Computed properties of ScRu2Ga2 (P4/mbm)

The starting structure is a calculated one from the Open Quantum Materials Database.

How was it computed?
Structure relaxed by r2SCAN in our DFT code. Also run on that structure: the hybrid HSE06 (our DFT code). Relaxed separately: PBEsol (our DFT code) and the machine-learned potential MACE-MPA-0.

Computing times, on virtual CPUs of a shared AMD EPYC server
Method | k-points | One run
r2SCAN (our DFT code) | 5×5×11 | 55 s on 1 CPU
r2SCAN (VASP) | 5×5×11 | not given
PBEsol (our DFT code) | 5×5×11 | 28 s on 1 CPU
mBEEF (VASP) | 5×5×11 | not given
r2SCAN+SOC (our DFT code) | 5×5×11 | 60 s on 2 CPUs
HSE06 (our DFT code) | 5×5×10 | 53 s on 8 CPUs
MACE-MPA-0 | n/a | under 1 s on 1 CPU
PBEsol+DMFT (w2dynamics) | 12×6×6 | not given
One run is the wall time to compute the 10-atom cell from scratch, at fixed geometry with those k-points, plus any analysis of its bands, orbitals and charges, which differs between methods. DMFT's k-points and times are for primitive cells, which can have fewer atoms, and one run covers its bands and all the iterations of its loop.

HSE06 tends to make a metal's bands too wide and its moments too large, so a GGA is often nearer to measurement. The density of states is a broadened average over interpolated bands, and can be 20% or more from the value at the Fermi level itself.

Where are the atoms?
Tetragonal, P4/mbm (No. 127), with a = 7.074 Å, c = 3.023 Å
Sc 2a (0, 0, 0)
Ga 4g (0.129, 0.371, 0)
Ru 4h (0.332, 0.168, 1/2)

What is known of its stability?
At 0 K, PBEsol finds it unstable against strain.

What does the calculation predict?
Formation energy (eV/atom): r2SCAN gives −0.540, PBEsol gives −0.498, MACE-MPA-0 gives −0.504
Volume per atom (Å³): r2SCAN gives 15.13, PBEsol gives 14.91, MACE-MPA-0 gives 15.47
Density of states at E_F (states/eV per atom): r2SCAN gives 0.34, HSE06 gives 0.26, PBEsol gives 0.37
Highest phonon at Γ (cm⁻¹): PBEsol gives 301, MACE-MPA-0 gives 272

It has no band gap in r2SCAN, and the states at the Fermi level are mainly Ru d. It has none in HSE06 either. Dynamical mean-field theory (PBEsol+DMFT in w2dynamics; U = 4.7 eV and J = 0.62 eV on Ru d) describes the paramagnet at 600 K. Such results depend on U and J. The paramagnet is a Fermi liquid. It has a mass enhancement of 1.1 and no large unscreened d moment.